Computed properties of Cd2Zn2S3Se (Pmm2)

The starting structure is that of ZnS (F-43m), with 1/2 of the Zn replaced by Cd and 1/4 of the S replaced by Se in one ordered arrangement.

How was it computed?
Structure relaxed by LDA in the program VASP. Also run on that structure: the hybrid B3LYP (VASP). Relaxed separately: the machine-learned potential PET-MAD-S 1.6+D3(BJ).

Computing times, on virtual CPUs of a shared server
Method | k-points | One run
LDA (VASP) | 7×7×3 | 97 s on 1 CPU
MS2 (VASP) | 7×7×3 | 8.8 min on 1 CPU
B3LYP (VASP) | 4×4×1 | 5.4 min on 2 CPUs
PET-MAD-S 1.6+D3(BJ) | n/a | under 1 s on 1 CPU
One run is the wall time to compute the 8-atom cell from scratch, at fixed geometry with those k-points, plus any analysis of its bands, orbitals and charges, which differs between methods.

The formation energy's elemental references include the S8 molecule.

Where are the atoms?
{"space_group": "Pmm2 (No. 25)", "abc_angstrom": [3.927, 3.952, 11.33], "angles": [90, 90, 90], "sites": [["S", "1c", 0.5, 0, 0.3812], ["S", "1b", 0, 0.5, 0.6496], ["S", "1c", 0.5, 0, 0.8681], ["Zn", "1a", 0, 0, 0.9786], ["Zn", "1d", 0.5, 0.5, 0.7588], ["Se", "1b", 0, 0.5, 0.1002], ["Cd", "1d", 0.5, 0.5, 0.2479], ["Cd", "1a", 0, 0, 0.5158]]}

What is known of its stability?
At 0 K, PET-MAD-S 1.6+D3(BJ) finds no imaginary vibration in a supercell of 32 atoms.

What does the calculation predict?
Property | Method and value
Band gap (eV) | LDA gives 1.04, B3LYP gives 2.67
Formation energy (eV/atom) | LDA gives −0.718, PET-MAD-S 1.6+D3(BJ) gives −0.898
Volume per atom (Å³) | LDA gives 21.98, PET-MAD-S 1.6+D3(BJ) gives 22.74
Bulk modulus (GPa) | PET-MAD-S 1.6+D3(BJ) gives 66

In LDA the gap is direct; the valence edge is mainly Se p and S p; the conduction edge is mainly S s, Cd s and Zn s.